Relaxed structures: Fe2NiAs

In Fe2NiAs, one As atom in 9 was replaced by P or Sn. All runs used one cell of 36 atoms, in which the atoms and the lattice relaxed.

Fe2NiAs (I4/mmm), spin-polarized, relaxed in PBEsol:
{"group": "I4/mmm", "cell": {"a": 3.497, "c": 7.572}, "sites": [["As", "2b", 0, 0, 0.5], ["Fe", "4d", 0, 0.5, 0.25], ["Ni", "2a", 0, 0, 0]]}

Fe2NiAs (I4/mmm), spin-polarized, relaxed in r2SCAN+rVV10:
{"group": "I4/mmm", "cell": {"a": 3.517, "c": 7.779}, "sites": [["As", "2b", 0, 0, 0.5], ["Fe", "4d", 0, 0.5, 0.25], ["Ni", "2a", 0, 0, 0]]}

P substituting for As in Fe2NiAs (I4/mmm), 1 in 9, spin-polarized, relaxed in r2SCAN:
{"group": "I4/mmm", "cell": {"a": 10.553, "c": 7.793}, "sites": [["As", "8h", 0.1671, 0.1671, 0.5], ["As", "8i", 0, 0.3338, 0], ["Fe", "4d", 0, 0.5, 0.25], ["Fe", "16k", 0.167, 0.333, 0.25], ["Fe", "16n", 0, 0.1652, 0.2483], ["Ni", "2b", 0, 0, 0.5], ["Ni", "8h", 0.1613, 0.1613, 0], ["Ni", "8j", 0, 0.3327, 0.5], ["P", "2a", 0, 0, 0]]}

P substituting for As in Fe2NiAs (I4/mmm), 1 in 9, spin-polarized, relaxed in PBEsol:
{"group": "I4/mmm", "cell": {"a": 10.456, "c": 7.544}, "sites": [["As", "8h", 0.1675, 0.1675, 0.5], ["As", "8i", 0, 0.334, 0], ["Fe", "4d", 0, 0.5, 0.25], ["Fe", "16k", 0.1672, 0.3328, 0.25], ["Fe", "16n", 0, 0.1647, 0.2481], ["Ni", "2b", 0, 0, 0.5], ["Ni", "8h", 0.1612, 0.1612, 0], ["Ni", "8j", 0, 0.332, 0.5], ["P", "2a", 0, 0, 0]]}

P substituting for As in Fe2NiAs (I4/mmm), 1 in 9, spin-polarized, relaxed in r2SCAN+rVV10:
{"group": "I4/mmm", "cell": {"a": 10.522, "c": 7.758}, "sites": [["As", "8h", 0.1673, 0.1673, 0.5], ["As", "8i", 0, 0.3338, 0], ["Fe", "4d", 0, 0.5, 0.25], ["Fe", "16k", 0.167, 0.333, 0.25], ["Fe", "16n", 0, 0.1652, 0.2485], ["Ni", "2b", 0, 0, 0.5], ["Ni", "8h", 0.1614, 0.1614, 0], ["Ni", "8j", 0, 0.3327, 0.5], ["P", "2a", 0, 0, 0]]}

Sn substituting for As in Fe2NiAs (I4/mmm), 1 in 9, spin-polarized, relaxed in r2SCAN:
{"group": "I4/mmm", "cell": {"a": 10.626, "c": 7.849}, "sites": [["As", "8h", 0.166, 0.166, 0.5], ["As", "8i", 0, 0.3316, 0], ["Fe", "4d", 0, 0.5, 0.25], ["Fe", "16k", 0.1664, 0.3336, 0.25], ["Fe", "16n", 0, 0.1689, 0.2539], ["Ni", "2b", 0, 0, 0.5], ["Ni", "8h", 0.1716, 0.1716, 0], ["Ni", "8j", 0, 0.3347, 0.5], ["Sn", "2a", 0, 0, 0]]}

Sn substituting for As in Fe2NiAs (I4/mmm), 1 in 9, spin-polarized, relaxed in PBEsol:
{"group": "I4/mmm", "cell": {"a": 10.537, "c": 7.607}, "sites": [["As", "8h", 0.1658, 0.1658, 0], ["As", "8j", 0, 0.3315, 0.5], ["Fe", "4d", 0, 0.5, 0.25], ["Fe", "16k", 0.1662, 0.3338, 0.25], ["Fe", "16n", 0, 0.1697, 0.2456], ["Ni", "2a", 0, 0, 0], ["Ni", "8h", 0.1723, 0.1723, 0.5], ["Ni", "8i", 0, 0.3361, 0], ["Sn", "2b", 0, 0, 0.5]]}

Sn substituting for As in Fe2NiAs (I4/mmm), 1 in 9, spin-polarized, relaxed in r2SCAN+rVV10:
{"group": "I4/mmm", "cell": {"a": 10.594, "c": 7.81}, "sites": [["As", "8h", 0.1659, 0.1659, 0.5], ["As", "8i", 0, 0.3314, 0], ["Fe", "4d", 0, 0.5, 0.25], ["Fe", "16k", 0.1663, 0.3337, 0.25], ["Fe", "16n", 0, 0.169, 0.2539], ["Ni", "2b", 0, 0, 0.5], ["Ni", "8h", 0.1716, 0.1716, 0], ["Ni", "8j", 0, 0.3351, 0.5], ["Sn", "2a", 0, 0, 0]]}
